Relaxed structures from a DFT study of interstitial Ta in Si3N4 (P31c)

They can include metastable forms and reference structures, such as a clean host or a free molecule. Learned potentials proposed many of the starting structures, and made any amorphous part.

A periodic cell (N48Si36Ta, charge -3), relaxed in DD-RSH-CAM:
85
Lattice="3.8763 -6.7139 5.6197 -7.7525 0 5.6197 -3.8763 -6.7139 -5.6197" pbc="T T T"
N -3.892 -6.744 -3.989
N -6.39 -6.815 -2.699
N -2.702 -8.89 -2.593
N -2.754 -4.588 -2.566
N -5.767 -4.588 -1.377
N -1.704 -11.129 -1.274
N -5.076 -9.379 -1.291
N -8.794 -6.413 -1.286
N -1.067 -6.433 -1.298
Si -5.519 -6.241 -1.315
N -1.167 -2.663 -1.307
Si -3.6 -8.461 -1.171
N -3.888 -6.771 -1.21
Si -2.595 -5.61 -1.169
Si -1.372 -10 0.008
Si -6.199 -9.606 0.029
Si -8.021 -7.371 -0.041
Si -0.254 -7.27 -0.016
N -6.349 -6.911 0.034
Si -2.289 -2.943 -0.012
N -2.652 -8.856 0.209
N -2.66 -4.603 0.204
Si -4.98 -3.115 0.471
Ta -6.577 -4.787 0.774
N -1.211 -10.839 1.518
N -5.629 -8.988 1.548
N -8.783 -7.14 1.512
N -1.047 -7.076 1.534
N -1.572 -2.366 1.467
Si -10.334 -7.881 1.64
Si -2.612 -7.854 1.649
Si -3.815 -4.939 1.567
Si -1.636 -0.652 1.584
Si 0.26 -11.748 1.654
Si -5.596 -7.065 1.691
N -3.89 -6.745 1.658
N -4.21 -3.108 2.073
N -7.999 -4.582 2.327
N -3.948 -11.204 2.43
N -0.023 -4.502 2.522
Si -4.117 -12.889 2.771
Si -2.372 -10.591 2.812
Si -5.26 -10.132 2.787
Si -7.931 -6.215 2.766
Si -0.29 -6.176 2.809
Si 1.533 -3.855 2.825
Si -5.673 -3.652 2.79
Si -9.167 -3.494 2.795
Si -1.43 -3.508 2.787
N -6.533 -11.322 3.034
N -2.71 -8.896 3.024
N 1.38 -6.688 3.042
N -2.586 -4.773 2.975
N -6.548 -2.102 3.061
N -6.423 -6.961 3.257
Si -6.464 -12.322 4.448
N -5.015 -9.411 4.384
N -1.047 -6.435 4.356
Si 2.228 -6.148 4.445
Si -2.592 -5.627 4.438
N -5.566 -4.435 4.387
Si -7.46 -1.745 4.441
Si -3.541 -8.455 4.481
N -3.906 -6.758 4.498
Si -5.548 -6.178 4.486
N 0.067 -8.911 5.228
N -7.775 -8.97 5.323
N -3.919 -2.321 5.3
Si -6.21 -9.618 5.627
Si -0.222 -7.266 5.608
Si -5.26 -3.327 5.649
N -6.602 -11.307 5.835
N 1.421 -6.739 5.821
N -2.704 -4.597 5.838
N -6.528 -2.15 5.833
N -2.612 -8.783 5.889
N -6.377 -6.72 5.899
N -1.077 -6.973 7.114
N -5.617 -9.032 7.16
N -5.062 -4.11 7.186
Si -2.591 -7.81 7.298
Si -5.556 -7.3 7.287
N -3.928 -6.709 7.307
Si -3.585 -5.021 7.267
N -3.9 -6.738 10.086

A periodic cell (N48Si36Ta, charge -4, net moment 1 μB), relaxed in DD-RSH-CAM:
85
Lattice="3.8763 -6.7139 5.6197 -7.7525 0 5.6197 -3.8763 -6.7139 -5.6197" pbc="T T T"
N -4.002 -6.684 -3.999
N -3.191 -8.821 -2.628
N -6.438 -6.593 -2.632
N -2.695 -4.605 -2.616
N -1.697 -11.128 -1.259
N -5.579 -4.343 -1.328
N -1.194 -2.678 -1.315
N -5.146 -9.311 -1.212
N -8.739 -6.53 -1.163
N -1.056 -6.345 -1.21
Si -5.578 -6.062 -1.231
Si -2.587 -5.572 -1.183
Si -3.718 -8.348 -1.103
N -3.95 -6.643 -1.149
Si -1.376 -9.975 -0.028
N -7.749 -8.955 0.04
Si -0.212 -7.245 -0.027
Si -5.197 -3.283 -0.016
Si -2.315 -2.872 -0.015
Si -6.148 -9.631 0.128
N -2.621 -8.766 0.172
Si -7.944 -7.222 0.212
N -6.334 -6.593 0.193
N -2.685 -4.537 0.189
N -1.201 -10.759 1.517
N -5.349 -8.875 1.469
N -0.976 -7.018 1.529
N -9.084 -6.867 1.487
N -4.984 -4.062 1.523
N -1.745 -2.281 1.519
Si 0.256 -11.732 1.617
Si -10.449 -7.875 1.637
Si -2.55 -7.788 1.623
Si -5.539 -7.16 1.635
N -3.818 -6.646 1.621
Si -3.503 -4.967 1.648
Si -1.733 -0.537 1.644
Ta -7.689 -8.887 2.361
N -3.968 -11.102 2.533
N -7.794 -4.602 2.518
N 0.118 -4.441 2.498
Si -4.319 -12.775 2.841
Si -2.385 -10.497 2.782
Si -7.882 -6.432 2.847
Si -0.153 -6.114 2.778
Si -6.174 -4.076 2.838
Si 1.758 -3.612 2.784
Si -9.104 -3.534 2.781
Si -1.178 -3.338 2.814
Si -5.507 -10.129 2.859
N -6.22 -11.872 2.963
N -2.654 -8.799 3.007
N 1.453 -6.73 3.001
N -6.014 -6.175 2.987
N -2.507 -4.568 2.995
N -6.577 -2.288 3.003
N -0.967 -6.401 4.305
N -4.991 -9.328 4.402
Si -3.537 -8.405 4.442
Si 2.244 -6.148 4.427
Si -2.466 -5.559 4.414
N -5.485 -4.309 4.45
Si -7.46 -1.81 4.411
Si -6.407 -12.495 4.528
N -3.773 -6.684 4.496
Si -5.369 -6.021 4.537
N -7.765 -8.944 5.26
N 0.002 -8.948 5.265
Si -6.194 -9.624 5.586
Si -0.236 -7.28 5.605
N -6.628 -11.306 5.775
N -2.59 -8.859 5.804
N -6.289 -6.794 5.787
N 1.385 -6.741 5.797
N -2.553 -4.622 5.849
Si -5.258 -3.284 5.805
N -6.608 -2.194 5.846
N -5.613 -9.09 7.146
N -1.026 -7.097 7.141
N -4.999 -4.452 7.089
Si -5.487 -7.35 7.239
N -3.847 -6.868 7.241
Si -2.536 -7.962 7.275
Si -3.455 -5.165 7.251
N -3.907 -6.822 10.102

A periodic cell (N48Si36Ta, charge -5), relaxed in DD-RSH-CAM:
85
Lattice="3.8763 -6.7139 5.6197 -7.7525 0 5.6197 -3.8763 -6.7139 -5.6197" pbc="T T T"
N -3.702 -6.801 -3.963
N -6.265 -6.637 -2.658
N -2.882 -8.981 -2.597
N -2.683 -4.507 -2.538
N -8.721 -6.574 -1.412
N -1.779 -11.125 -1.289
N -1.033 -6.395 -1.332
N -1.15 -2.579 -1.294
N -5.056 -9.337 -1.244
N -3.877 -6.684 -1.176
Si -5.512 -6.132 -1.189
Si -2.545 -5.557 -1.211
N -5.704 -4.377 -1.176
Si -3.563 -8.415 -1.133
Si -6.197 -9.604 0.019
Si -0.236 -7.275 -0.044
Si -5.229 -3.226 0.012
Si -2.269 -2.861 -0.017
Si -1.121 -10.157 0.093
Si -8.104 -7.392 0.116
N -2.58 -8.768 0.173
N -6.312 -6.811 0.177
N -2.653 -4.553 0.216
Ta -8.257 -5.083 0.482
N -5.568 -9.034 1.542
N -1.035 -7.006 1.525
Si -10.502 -5.275 1.457
N -4.991 -4.032 1.542
N -1.673 -2.279 1.527
N -1.41 -10.718 1.624
Si -2.553 -7.862 1.603
Si -5.506 -7.292 1.629
N -3.87 -6.691 1.642
Si -3.54 -4.998 1.634
Si -1.494 -0.504 1.617
Si -10.261 -8.038 1.659
N -8.58 -7.936 1.833
N -7.673 -4.219 2.446
N -0.048 -4.505 2.464
N -3.958 -11.172 2.626
Si -8.113 -6.415 2.593
Si -9.126 -3.406 2.74
Si -4.062 -12.877 2.786
Si -2.396 -10.478 2.841
Si -0.234 -6.168 2.791
Si 1.523 -3.887 2.833
Si -6.143 -3.726 2.82
Si -1.315 -3.396 2.816
Si -5.292 -10.135 2.886
N -6.345 -6.653 2.972
N 1.421 -6.629 3.012
N -2.614 -4.575 3.026
N -6.423 -2.028 3.049
N -6.541 -11.302 3.052
N -2.739 -8.777 3.058
N -5.09 -9.209 4.338
N -1.023 -6.395 4.335
N -5.547 -4.389 4.31
Si -5.56 -6.115 4.398
Si 2.306 -6.104 4.435
Si -7.42 -1.668 4.424
Si -3.623 -8.354 4.455
N -3.899 -6.652 4.46
Si -2.565 -5.565 4.453
Si -6.359 -12.231 4.632
N -3.874 -2.326 5.237
N -7.702 -8.904 5.333
N 0.014 -8.934 5.307
Si -0.172 -7.243 5.599
Si -5.216 -3.318 5.618
N -7.385 -11.168 5.702
Si -6.147 -9.819 5.727
N -2.625 -8.763 5.833
N 1.483 -6.757 5.805
N -6.362 -6.642 5.814
N -6.516 -2.2 5.787
N -2.666 -4.583 5.855
N -0.995 -6.974 7.087
N -5.084 -4.16 7.141
N -5.633 -8.901 7.192
Si -5.535 -7.226 7.225
N -3.876 -6.687 7.249
Si -2.535 -7.772 7.267
Si -3.567 -4.996 7.301
N -3.841 -6.711 10.049

A periodic cell (N48Si36Ta, atomic moments summing to 0.6 μB), relaxed in r2SCAN:
85
Lattice="3.8763 -6.7139 5.6197 -7.7525 0 5.6197 -3.8763 -6.7139 -5.6197" pbc="T T T"
N -3.874 -6.7 -3.994
N -2.923 -8.822 -2.59
N -6.323 -6.697 -2.587
N -2.624 -4.607 -2.6
N -8.783 -6.414 -1.27
N -1.031 -6.372 -1.256
N -5.555 -4.376 -1.288
N -1.17 -2.614 -1.291
N -1.741 -11.14 -1.223
N -5.102 -9.339 -1.233
Si -5.509 -6.102 -1.177
Si -2.573 -5.577 -1.16
Si -3.658 -8.392 -1.121
N -3.896 -6.682 -1.136
Si -1.363 -9.979 -0.016
Si -0.214 -7.262 -0.014
Si -7.959 -7.243 0.036
Si -5.208 -3.269 -0.001
Si -2.295 -2.882 0.007
Si -6.168 -9.686 0.076
N -2.623 -8.799 0.203
N -6.333 -6.692 0.209
N -2.666 -4.564 0.217
N -1.137 -10.763 1.529
N -5.408 -9.019 1.518
N -0.998 -7.04 1.523
N -5.03 -4.088 1.534
N -1.688 -2.317 1.538
Si 0.312 -11.724 1.635
Si -2.554 -7.819 1.638
Si -5.506 -7.279 1.611
N -8.783 -7.037 1.581
Si -3.547 -4.996 1.644
Si -1.615 -0.587 1.648
Si -10.331 -7.883 1.652
N -3.871 -6.69 1.651
Ta -7.743 -9.075 2.367
N -3.861 -11.197 2.513
N -7.751 -4.465 2.491
N 0.044 -4.469 2.525
Si -4.082 -12.884 2.817
Si -2.291 -10.52 2.803
Si -5.186 -10.14 2.836
Si -0.187 -6.156 2.797
Si -7.985 -6.133 2.839
Si -6.177 -3.811 2.8
Si -9.115 -3.434 2.805
Si -1.302 -3.427 2.826
Si 1.631 -3.734 2.856
N -6.548 -11.246 3.037
N -2.662 -8.84 3.021
N -6.364 -6.773 3.042
N 1.439 -6.713 3.029
N -2.599 -4.598 3.012
N -6.534 -2.131 3.026
N -1.006 -6.445 4.314
N -5.568 -4.408 4.323
N -4.977 -9.355 4.379
N -3.871 -6.722 4.437
Si -2.528 -5.626 4.401
Si -7.457 -1.691 4.43
Si -6.445 -12.301 4.454
Si -3.529 -8.413 4.46
Si -5.496 -6.148 4.452
Si 2.233 -6.144 4.459
N -7.741 -8.957 5.165
N 0.011 -8.951 5.308
N -3.885 -2.264 5.54
Si -6.163 -9.606 5.612
Si -0.212 -7.268 5.616
Si -5.298 -3.297 5.645
N -6.533 -11.288 5.837
N -2.601 -8.82 5.842
N 1.428 -6.752 5.848
N -6.319 -6.749 5.831
N -2.598 -4.659 5.801
N -6.55 -2.119 5.817
N -5.586 -9.025 7.147
N -5.075 -4.216 7.11
N -1.011 -7.016 7.157
Si -3.524 -5.007 7.205
Si -2.541 -7.83 7.262
Si -5.486 -7.287 7.264
N -3.852 -6.719 7.26
N -3.88 -6.704 10.064

A periodic cell (N48Si36Ta, atomic moments summing to 0.6 μB), relaxed in r2SCAN:
85
Lattice="3.8763 -6.7139 5.6197 -7.7525 0 5.6197 -3.8763 -6.7139 -5.6197" pbc="T T T"
N -3.872 -6.723 -3.992
N -2.688 -8.87 -2.587
N -6.295 -6.793 -2.628
N -2.624 -4.616 -2.598
N -1.693 -11.115 -1.277
N -5.048 -9.346 -1.274
N -8.867 -6.542 -1.292
N -1.018 -6.388 -1.282
N -5.442 -4.427 -1.32
N -1.157 -2.655 -1.287
Si -3.577 -8.429 -1.167
N -3.883 -6.738 -1.17
Si -5.53 -6.166 -1.224
Si -2.574 -5.607 -1.166
Si -1.363 -9.983 -0.009
Si -6.183 -9.62 0.005
Si -8.008 -7.293 0.026
Si -0.221 -7.251 -0.003
Si -5.335 -3.28 0.046
Si -2.328 -2.916 -0.013
N -2.642 -8.837 0.216
N -6.368 -6.67 0.226
N -2.659 -4.603 0.219
N -1.149 -10.807 1.514
N -5.555 -9.03 1.538
N -1.028 -7.007 1.521
N -1.664 -2.352 1.502
Si 0.32 -11.742 1.642
Si -10.331 -7.863 1.65
Si -2.559 -7.816 1.62
Si -5.506 -7.285 1.644
N -8.791 -7.08 1.569
N -3.884 -6.707 1.634
Si -3.548 -5.007 1.648
N -4.988 -4.064 1.586
Si -1.616 -0.624 1.592
N -7.754 -4.488 2.354
N -0.004 -4.485 2.499
N -3.851 -11.197 2.73
Si -2.249 -10.489 2.834
Si -5.253 -10.157 2.846
Si -7.981 -6.179 2.802
Si -0.232 -6.166 2.818
Si -6.182 -3.809 2.794
Si 1.56 -3.836 2.81
Si -1.351 -3.451 2.805
Si -9.109 -3.446 2.796
Si -4.033 -12.93 2.886
N -6.544 -11.289 3.019
N -2.642 -8.815 3.007
N -6.34 -6.701 3.026
N 1.409 -6.687 3.028
N -2.618 -4.614 3.037
N -6.574 -2.128 3.013
N -1.024 -6.407 4.35
N -5.618 -4.397 4.34
Si -6.448 -12.299 4.421
N -5.019 -9.339 4.39
N -3.89 -6.709 4.435
Si -5.509 -6.133 4.445
Si -7.457 -1.698 4.448
Si -3.513 -8.421 4.462
Si 2.224 -6.139 4.455
Si -2.561 -5.609 4.457
Ta -3.779 -11.261 5.174
N -0.028 -8.986 5.335
N -7.763 -8.947 5.301
N -3.878 -2.255 5.323
Si -6.201 -9.579 5.649
Si -0.257 -7.3 5.637
Si -5.25 -3.276 5.613
N -2.529 -8.594 5.84
N 1.406 -6.761 5.824
N -6.328 -6.744 5.831
N -2.67 -4.586 5.842
N -6.519 -2.114 5.83
N -6.456 -11.303 5.852
N -5.059 -4.088 7.143
N -5.595 -9.007 7.174
N -0.991 -6.966 7.197
Si -2.533 -7.742 7.309
Si -5.512 -7.274 7.27
N -3.894 -6.681 7.294
Si -3.589 -4.994 7.253
N -3.899 -6.707 10.081

A periodic cell (N48Si36Ta, charge -2, atomic moments summing to 0.6 μB), relaxed in r2SCAN:
85
Lattice="3.8763 -6.7139 5.6197 -7.7525 0 5.6197 -3.8763 -6.7139 -5.6197" pbc="T T T"
N -3.906 -6.754 -3.974
N -2.699 -8.902 -2.59
N -6.411 -6.902 -2.639
N -2.742 -4.613 -2.575
N -5.744 -4.616 -1.394
N -1.715 -11.147 -1.297
N -5.092 -9.406 -1.312
N -8.795 -6.432 -1.276
N -1.09 -6.445 -1.288
Si -5.538 -6.271 -1.276
N -1.154 -2.697 -1.33
Si -3.607 -8.494 -1.177
N -3.911 -6.802 -1.187
Si -2.633 -5.618 -1.162
Si -1.38 -10.026 -0.016
Si -6.214 -9.68 -0.018
Si -8.039 -7.362 -0.008
Si -0.263 -7.299 -0.024
Si -2.269 -2.954 -0.04
N -2.668 -8.892 0.206
N -6.383 -6.804 0.205
N -2.681 -4.611 0.208
Si -4.866 -2.997 0.559
Ta -6.509 -4.591 0.685
N -1.551 -2.374 1.437
N -1.199 -10.846 1.503
N -5.605 -9.09 1.516
N -8.817 -7.138 1.527
N -1.047 -7.103 1.521
Si 0.262 -11.764 1.645
Si -10.361 -7.898 1.643
Si -2.6 -7.887 1.64
N -3.903 -6.796 1.634
Si -3.849 -4.949 1.577
Si -1.646 -0.663 1.601
Si -5.519 -7.338 1.661
N -4.155 -2.979 2.145
N -7.97 -4.605 2.283
N -3.922 -11.258 2.417
N -0.037 -4.519 2.48
Si -1.451 -3.524 2.749
Si -4.124 -12.945 2.776
Si -2.349 -10.609 2.796
Si -5.243 -10.219 2.784
Si -8.034 -6.22 2.796
Si -0.287 -6.196 2.789
Si 1.522 -3.868 2.805
Si -5.643 -3.611 2.775
Si -9.154 -3.514 2.764
N -6.543 -11.357 3.024
N -2.691 -8.916 3.025
N 1.375 -6.72 3.025
N -2.619 -4.792 2.95
N -6.412 -6.824 3.059
N -6.548 -2.089 3.068
N -5.025 -9.432 4.348
N -1.054 -6.437 4.335
Si -6.472 -12.351 4.447
Si -5.55 -6.166 4.418
Si 2.222 -6.161 4.436
Si -2.608 -5.657 4.41
N -5.571 -4.429 4.364
Si -7.467 -1.758 4.441
Si -3.546 -8.485 4.468
N -3.922 -6.788 4.459
N 0.106 -8.863 5.194
N -7.783 -8.99 5.269
N -3.909 -2.311 5.31
Si -6.217 -9.644 5.601
Si -0.207 -7.218 5.598
Si -5.267 -3.328 5.64
N -6.592 -11.332 5.828
N -6.378 -6.749 5.824
N -2.718 -4.643 5.818
N -6.54 -2.163 5.836
N -2.658 -8.862 5.902
N 1.419 -6.684 5.854
N -5.627 -9.054 7.132
N -1.105 -6.972 7.09
N -5.067 -4.122 7.172
Si -2.619 -7.826 7.291
Si -5.57 -7.321 7.251
N -3.95 -6.728 7.28
Si -3.603 -5.047 7.255
N -3.913 -6.756 10.086
